Trigonal Ta4Zr2C3 from first principles

This crystal was modelled from Ta4Nb2C3 (P3m1; itself made from Ta2C by substitution) by replacing Nb by Zr.

Our DFT code relaxed the cell in r2SCAN, with our DFT code's soft PAW datasets, plane waves to 500 eV, Gaussian smearing of 0.1 eV. That geometry also served for the hybrid HSE06 (our DFT code) and the hybrid HSE12s+SOC (our DFT code). A copy was also relaxed with PBEsol (our DFT code).

Computing times, on virtual CPUs of a shared AMD EPYC server
Method | k-points | One run
r2SCAN (our DFT code) | 13×13×2 | 70 s on 1 CPU
PBEsol (our DFT code) | 13×13×2 | 36 s on 1 CPU
r2SCAN-L (VASP) | 13×13×2 | not given
r2SCAN+SOC (our DFT code) | 13×13×2 | 2.7 min on 1 CPU
HSE06 (our DFT code) | 12×12×2 | 96 s on 6 CPUs
HSE12s+SOC (our DFT code) | 12×12×2 | 3.4 min on 16 CPUs
One run is the wall time to compute the 9-atom cell from scratch, at fixed geometry with those k-points, plus any analysis of its bands, orbitals and charges, which differs between methods.

The formation energy's elemental references include diamond-cubic C. HSE06 tends to make a metal's bands too wide and its moments too large, so a GGA is often nearer to measurement. HSE12s+SOC tends to make a metal's bands too wide and its moments too large, so a GGA is often nearer to measurement. HSE12s is a refit of the screened hybrid HSE06, with more exact exchange of half the range. The density of states is a broadened average over interpolated bands, and can be 20% or more from the value at the Fermi level itself.

Property | Method and value
Formation energy (eV/atom) | r2SCAN gives −0.680, PBEsol gives −0.614
Volume per atom (Å³) | r2SCAN gives 14.77, PBEsol gives 14.46
Density of states at E_F (states/eV per atom) | r2SCAN gives 0.70, HSE06 gives 0.63, PBEsol gives 0.72, HSE12s+SOC gives 0.58
Highest phonon at Γ (cm⁻¹) | PBEsol gives 640

It has no band gap in r2SCAN, and the states at the Fermi level are mainly Ta d and Zr d. It has none in HSE06 or HSE12s+SOC either.

At 0 K, PBEsol finds it unstable, with imaginary vibration at the zone centre (down to 39i cm⁻¹).

The crystal is trigonal, P3m1 (No. 156), with a = 3.166 Å, c = 15.310 Å. Its sites are C 1b (1/3, 2/3, 0.9949), 1b (1/3, 2/3, 0.3368), 1b (1/3, 2/3, 0.6771); Zr 1a (0, 0, 0.2455), 1a (0, 0, 0.5853); Ta 1c (2/3, 1/3, 0.0759), 1c (2/3, 1/3, 0.4152), 1c (2/3, 1/3, 0.7548), 1a (0, 0, 0.9145).